Orthorhombic Hf3Pt2Si3 from first principles

Hf3Pt2Si3 was derived from Hf3Ni2Si3 (Cmcm) by replacing Ni by Pt.

How was it computed?
PBE: plane-wave DFT (VASP), gave the structure
SevenNet-0: machine-learned potential, relaxed for itself

Computing times, on virtual CPUs of a shared server
Method | k-points | One run
PBE (VASP) | 9×9×3 | 2.2 min on 8 CPUs
r2SCAN (VASP) | 9×9×3 | 6.1 min on 16 CPUs
SevenNet-0 | n/a | under 1 s on 1 CPU
One run is the wall time to compute the 16-atom cell from scratch, at fixed geometry with those k-points, plus any analysis of its bands, orbitals and charges, which differs between methods.

The density of states is a broadened average over interpolated bands, and can be 20% or more from the value at the Fermi level itself.

Where are the atoms?
Orthorhombic, Cmcm (No. 63), with a = 3.954 Å, b = 10.283 Å, c = 13.102 Å
Si 4c (0, 0.1450, 1/4), 8f (0, 0.1015, 0.5408)
Pt 8f (0, 0.2775, 0.0917)
Hf 4c (0, 0.1382, 3/4), 8f (0, 0.5651, 0.1217)

What does the calculation predict?
Formation energy (eV/atom): PBE gives −0.999, SevenNet-0 gives −1.005
Volume per atom (Å³): PBE gives 16.65, SevenNet-0 gives 16.93
Bulk modulus (GPa): SevenNet-0 gives 163
Density of states within 0.4 eV of E_F (states/eV per atom): PBE gives 0.40

It has no band gap in PBE.

What is known of its stability?
At 0 K, SevenNet-0 finds no imaginary vibration in a supercell of 64 atoms.